Crystal record: Sr2Pd (Fm-3m)

This crystal was built from Sr2Rh (Fm-3m) by replacing Rh by Pd.

Method
Structure relaxed by PBEsol in our DFT code. Relaxed separately: the machine-learned potential MACE-MPA-0, r2SCAN (our DFT code) and TM (VASP).

Computing times, on virtual CPUs of a shared AMD EPYC server
Method | k-points | One run
PBEsol (our DFT code) | 9×9×9 | 22 s on 1 CPU
r2SCAN (our DFT code) | 9×9×9 | 18 s on 1 CPU
TM (VASP) | 9×9×9 | not given
HSE06 (VASP) | 8×8×8 | not given
MACE-MPA-0 | n/a | under 1 s on 1 CPU
One run is the wall time to compute the 3-atom cell from scratch, at fixed geometry with those k-points, plus any analysis of its bands, orbitals and charges, which differs between methods. HSE06 (VASP) takes its exact exchange from every second k-point along each axis.

TM is Tao and Mo's meta-GGA, which comes from an expansion of the density matrix.

Properties
Formation energy (eV/atom): PBEsol gives −0.386, MACE-MPA-0 gives −0.434, r2SCAN gives −0.431, TM gives −0.250
Volume per atom (Å³): PBEsol gives 33.17, MACE-MPA-0 gives 35.88, r2SCAN gives 34.53, TM gives 34.06
Bulk modulus (GPa): PBEsol gives 30, MACE-MPA-0 gives 25
Shear modulus (GPa): PBEsol gives 11, MACE-MPA-0 gives 9
Debye temperature from elasticity (K): PBEsol gives 161, MACE-MPA-0 gives 145
Highest TO phonon at Γ (cm⁻¹): PBEsol gives 130, MACE-MPA-0 gives 120

It has no band gap in PBEsol. It has none in HSE06 either.

Stability
At 0 K, PBEsol finds no imaginary vibration at the zone centre.

Structure
data_Sr2Pd
_symmetry_space_group_name_H-M 'Fm-3m'
_symmetry_Int_Tables_number 225
_cell_length_a 7.356
_cell_length_b 7.356
_cell_length_c 7.356
_cell_angle_alpha 90
_cell_angle_beta 90
_cell_angle_gamma 90
loop_
_atom_site_label
_atom_site_fract_x
_atom_site_fract_y
_atom_site_fract_z
Sr1 0.25 0.25 0.25
Pd1 0 0 0